Tetragonal Ru5RhAl6 from first principles

This crystal was modelled from Ru5NiAl6 (P4/mmm; itself made from RuAl by substitution) by replacing Ni by Rh.

Structure relaxed by r2SCAN in our DFT code. Relaxed separately: PBEsol (our DFT code).

Computing times, on virtual CPUs of a shared AMD EPYC server
Method | k-points | One run
r2SCAN (our DFT code) | 11×11×2 | 55 s on 1 CPU
PBEsol (our DFT code) | 11×11×2 | 25 s on 1 CPU
MS0 (VASP) | 11×11×2 | not given
LAK (VASP) | 11×11×2 | not given
HSE06 (our DFT code) | 10×10×2 | 55 s on 6 CPUs
One run is the wall time to compute the 12-atom cell from scratch, at fixed geometry with those k-points, plus any analysis of its bands, orbitals and charges, which differs between methods.

The resistivity is only the part that phonons cause in a perfect, ordered crystal, by the Boltzmann equation with harmonic phonons and no thermal expansion. In tests, half of 74 compounds measured 1.1 to 2 times r2SCAN's value, or 1.2 to 2.1 times PBEsol's, in part from their defects. A quarter measured more, carbides often several times as much, and a few about a third less than was computed. The mean over directions is the inverse of the mean conductivity, and is near a polycrystal's value.

Formation energy (eV/atom): r2SCAN gives −0.804, PBEsol gives −0.718
Volume per atom (Å³): r2SCAN gives 13.25, PBEsol gives 13.17
Resistivity from phonons at 300 K (mean over directions), in μΩ cm: r2SCAN gives 9.11, PBEsol gives 9.07
Bulk modulus (GPa): PBEsol gives 219

It has no band gap in r2SCAN, and the states at the Fermi level are mainly Ru d. It has none in HSE06 either.

At 0 K, r2SCAN finds no imaginary vibration in a supercell of 384 atoms.

The crystal is tetragonal (P4/mmm). Its primitive cell in JSON:
{"lattice_angstrom": [[2.981, 0.0, 0.0], [0.0, 2.981, 0.0], [0.0, 0.0, 17.8917]], "species": ["Al", "Al", "Al", "Al", "Al", "Al", "Rh", "Ru", "Ru", "Ru", "Ru", "Ru"], "fractional": [[0.0, 0.0, 0.9167], [0.0, 0.0, 0.0833], [0.0, 0.0, 0.2502], [0.0, 0.0, 0.4146], [0.0, 0.0, 0.5854], [0.0, 0.0, 0.7498], [0.5, 0.5, 0.5], [0.5, 0.5, 0.0], [0.5, 0.5, 0.1665], [0.5, 0.5, 0.3335], [0.5, 0.5, 0.6665], [0.5, 0.5, 0.8335]]}